Al5P3N2 (R3m)

This crystal was modelled from Al5P3As2 (R3m; itself made from AlP by substitution) by replacing As by N.

Method
The geometry is from PBE (VASP, 520 eV cutoff) under symmetry constraints. Values from the machine-learned potential PET-MAD-S 1.6 follow a separate relaxation.

Computing times, on virtual CPUs of a shared server
Method | k-points | One run
PBE (VASP) | 7×7×7 | 2.4 min on 1 CPU
TPSS (VASP) | 7×7×7 | 4.7 min on 2 CPUs
PET-MAD-S 1.6 | n/a | under 1 s on 1 CPU
One run is the wall time to compute the 10-atom cell from scratch, at fixed geometry with those k-points, plus any analysis of its bands, orbitals and charges, which differs between methods.

The formation energy's elemental references include orthorhombic P.

Structure
data_Al5P3N2
_symmetry_space_group_name_H-M 'R3m'
_symmetry_Int_Tables_number 160
_cell_length_a 3.573
_cell_length_b 3.573
_cell_length_c 44.556
_cell_angle_alpha 90
_cell_angle_beta 90
_cell_angle_gamma 120
loop_
_atom_site_label
_atom_site_fract_x
_atom_site_fract_y
_atom_site_fract_z
Al1 0 0 0.9996
Al2 0 0 0.4076
Al3 0 0 0.7952
Al4 0 0 0.2035
Al5 0 0 0.5912
P1 0 0 0.3547
P2 0 0 0.1507
P3 0 0 0.9467
N1 0 0 0.7524
N2 0 0 0.5484

Stability
At 0 K, PET-MAD-S 1.6 finds no imaginary vibration in a supercell of 40 atoms.

Properties
Property | Method and value
Formation energy (eV/atom) | PBE gives −0.613, PET-MAD-S 1.6 gives −0.739
Volume per atom (Å³) | PBE gives 16.42, PET-MAD-S 1.6 gives 16.07
Bulk modulus (GPa) | PET-MAD-S 1.6 gives 105

It has no band gap in PBE.